Relaxed structures: CsTlPdSe2

Superlattices of CsTlPdSe2 and CsTlNiSe2 were built with (010) interfaces. Each has n planes of Pd and then n of Ni, and n was varied. Indices refer to the conventional cell of the ordered crystal (Imm2). Each stands free: its atoms and lattice relaxed, so the two kinds of layer share one in-plane lattice. The two pure crystals are given unstrained, in the same structure.

CsTlPdSe2 (Imm2), relaxed in r2SCAN+rVV10:
{"group": "Imm2", "cell": {"a": 3.777, "b": 7.947, "c": 9.857}, "sites": [["Cs", "2a", 0, 0, 0.9949], ["Pd", "2b", 0, 0.5, 0.8174], ["Se", "4d", 0, 0.2051, 0.3153], ["Tl", "2a", 0, 0, 0.5909]]}

Cs2Tl2NiPdSe4 (Pmm2), 1 + 1 superlattice, relaxed in PBEsol:
{"group": "Pmm2", "cell": {"a": 3.654, "b": 7.874, "c": 9.862}, "sites": [["Cs", "1a", 0, 0, 0.0008], ["Cs", "1d", 0.5, 0.5, 0.5114], ["Ni", "1c", 0.5, 0, 0.6757], ["Pd", "1b", 0, 0.5, 0.1864], ["Se", "2g", 0, 0.1892, 0.679], ["Se", "2h", 0.5, 0.291, 0.1897], ["Tl", "1a", 0, 0, 0.4021], ["Tl", "1d", 0.5, 0.5, 0.9183]]}

Cs2Tl2NiPdSe4 (Pmm2), 1 + 1 superlattice, relaxed in r2SCAN:
{"group": "Pmm2", "cell": {"a": 3.687, "b": 8.178, "c": 10.008}, "sites": [["Cs", "1a", 0, 0, 0.003], ["Cs", "1d", 0.5, 0.5, 0.5123], ["Ni", "1c", 0.5, 0, 0.6751], ["Pd", "1b", 0, 0.5, 0.1844], ["Se", "2g", 0, 0.1862, 0.6781], ["Se", "2h", 0.5, 0.2966, 0.1865], ["Tl", "1a", 0, 0, 0.4075], ["Tl", "1d", 0.5, 0.5, 0.9208]]}

Cs2Tl2NiPdSe4 (Pmm2), 1 + 1 superlattice, relaxed in r2SCAN+rVV10:
{"group": "Pmm2", "cell": {"a": 3.662, "b": 7.974, "c": 9.902}, "sites": [["Cs", "1a", 0, 0, 0.0016], ["Cs", "1d", 0.5, 0.5, 0.5101], ["Ni", "1c", 0.5, 0, 0.6779], ["Pd", "1b", 0, 0.5, 0.1859], ["Se", "2g", 0, 0.1907, 0.6805], ["Se", "2h", 0.5, 0.2913, 0.1886], ["Tl", "1a", 0, 0, 0.4032], ["Tl", "1d", 0.5, 0.5, 0.9153]]}

Cs2Tl2NiPdSe4 (Pmn21), 2 + 2 superlattice, relaxed in PBEsol:
{"group": "Pmn2_1", "cell": {"a": 3.666, "b": 15.728, "c": 9.838}, "sites": [["Cs", "2a", 0, 0.3706, 0.99], ["Cs", "2a", 0, 0.8779, 0.9962], ["Ni", "2a", 0, 0.1236, 0.8251], ["Pd", "2a", 0, 0.6246, 0.8143], ["Se", "2a", 0, 0.2709, 0.3129], ["Se", "2a", 0, 0.4799, 0.3084], ["Se", "2a", 0, 0.782, 0.3197], ["Se", "2a", 0, 0.9708, 0.3212], ["Tl", "2a", 0, 0.378, 0.5836], ["Tl", "2a", 0, 0.8748, 0.5964]]}

Cs2Tl2NiPdSe4 (Pmn21), 2 + 2 superlattice, relaxed in r2SCAN:
{"group": "Pmn2_1", "cell": {"a": 3.694, "b": 16.346, "c": 9.993}, "sites": [["Cs", "2a", 0, 0.371, 0.9895], ["Cs", "2a", 0, 0.8776, 0.9941], ["Ni", "2a", 0, 0.124, 0.8255], ["Pd", "2a", 0, 0.6244, 0.8161], ["Se", "2a", 0, 0.2738, 0.3158], ["Se", "2a", 0, 0.4774, 0.3117], ["Se", "2a", 0, 0.7831, 0.3208], ["Se", "2a", 0, 0.9689, 0.3224], ["Tl", "2a", 0, 0.3778, 0.5807], ["Tl", "2a", 0, 0.8748, 0.5912]]}

Cs2Tl2NiPdSe4 (Pmn21), 2 + 2 superlattice, relaxed in r2SCAN+rVV10:
{"group": "Pmn2_1", "cell": {"a": 3.67, "b": 15.937, "c": 9.883}, "sites": [["Cs", "2a", 0, 0.3713, 0.9928], ["Cs", "2a", 0, 0.8781, 0.9944], ["Ni", "2a", 0, 0.1248, 0.8215], ["Pd", "2a", 0, 0.6243, 0.8155], ["Se", "2a", 0, 0.2712, 0.3145], ["Se", "2a", 0, 0.4801, 0.3107], ["Se", "2a", 0, 0.7801, 0.3171], ["Se", "2a", 0, 0.9704, 0.319], ["Tl", "2a", 0, 0.3765, 0.5877], ["Tl", "2a", 0, 0.8746, 0.5944]]}

CsTlNiSe2 (Imm2), relaxed in PBEsol:
{"group": "Imm2", "cell": {"a": 3.562, "b": 7.853, "c": 9.883}, "sites": [["Cs", "2a", 0, 0, 0.9929], ["Ni", "2b", 0, 0.5, 0.8199], ["Se", "4d", 0, 0.1924, 0.3156], ["Tl", "2a", 0, 0, 0.5899]]}

CsTlNiSe2 (Imm2), relaxed in r2SCAN:
{"group": "Imm2", "cell": {"a": 3.592, "b": 8.171, "c": 10.02}, "sites": [["Cs", "2a", 0, 0, 0.9907], ["Ni", "2b", 0, 0.5, 0.8215], ["Se", "4d", 0, 0.1882, 0.3179], ["Tl", "2a", 0, 0, 0.586]]}

CsTlNiSe2 (Imm2), relaxed in r2SCAN+rVV10:
{"group": "Imm2", "cell": {"a": 3.571, "b": 7.969, "c": 9.917}, "sites": [["Cs", "2a", 0, 0, 0.9927], ["Ni", "2b", 0, 0.5, 0.8191], ["Se", "4d", 0, 0.1928, 0.3157], ["Tl", "2a", 0, 0, 0.5907]]}
